HfZr3Si8 (P-1)

This crystal was built from HfSi2 (Cmcm) by replacing 75% of the Hf by Zr in an ordered pattern, then rearranging the Zr and Hf atoms into a pattern of space group P-1.

r2SCAN: meta-GGA DFT (our DFT code), gave the structure
PBEsol: plane-wave DFT (our DFT code), relaxed for itself
PET-MAD-S 1.6: machine-learned potential, relaxed for itself
HSE12: hybrid DFT (our DFT code), at the r2SCAN geometry

Computing times, on virtual CPUs of a shared AMD EPYC server
Method | k-points | One run
r2SCAN (our DFT code) | 5×5×5 | 2 min on 4 CPUs
r2SCAN (VASP) | 5×5×5 | not given
PBEsol (our DFT code) | 5×5×5 | 2.1 min on 2 CPUs
r2SCAN+D3(BJ)-ATM (our DFT code) | 5×5×5 | 1.8 min on 2 CPUs
HSE06 (our DFT code) | 5×5×5 | 2 min on 12 CPUs
HSE12 (our DFT code) | 5×5×5 | 2.5 min on 12 CPUs
PET-MAD-S 1.6 | n/a | under 1 s on 1 CPU
One run is the wall time to compute the 24-atom cell from scratch, at fixed geometry with those k-points, plus any analysis of its bands, orbitals and charges, which differs between methods.

HSE12 tends to make a metal's bands too wide and its moments too large, so a GGA is often nearer to measurement. HSE12 is a refit of the screened hybrid HSE06, with more exact exchange. The density of states is a broadened average over interpolated bands, and can be 20% or more from the value at the Fermi level itself.

The crystal is triclinic, P-1 (No. 2), with a = 7.318 Å, b = 7.362 Å, c = 8.456 Å, α = 77.4°, β = 64.4°, γ = 90.0°. Its sites are Si 2i (0.573, 0.223, 0.104), 2i (0.073, 0.725, 0.104), 2i (0.573, 0.726, 0.104), 2i (0.074, 0.223, 0.104), 2i (0.375, 0.375, 0.500), 2i (0.125, 0.124, 0.499), 2i (0.626, 0.125, 0.500), 2i (0.126, 0.626, 0.499); Zr 2i (0.269, 0.447, 0.211), 2i (0.231, 0.053, 0.788), 2i (0.770, 0.447, 0.211); Hf 2i (0.269, 0.947, 0.212).

Formation energy (eV/atom): r2SCAN gives −0.638, PBEsol gives −0.738, PET-MAD-S 1.6 gives −0.636
Volume per atom (Å³): r2SCAN gives 16.61, PBEsol gives 16.20, PET-MAD-S 1.6 gives 16.57
Bulk modulus (GPa): PET-MAD-S 1.6 gives 125
Density of states within 0.4 eV of E_F (states/eV per atom): r2SCAN gives 0.25, PBEsol gives 0.26, HSE12 gives 0.21

It has no band gap in r2SCAN, and the states at the Fermi level are mainly Zr d and Si p. It has none in HSE06 or HSE12 either.

At 0 K, PET-MAD-S 1.6 finds no imaginary vibration at the zone centre.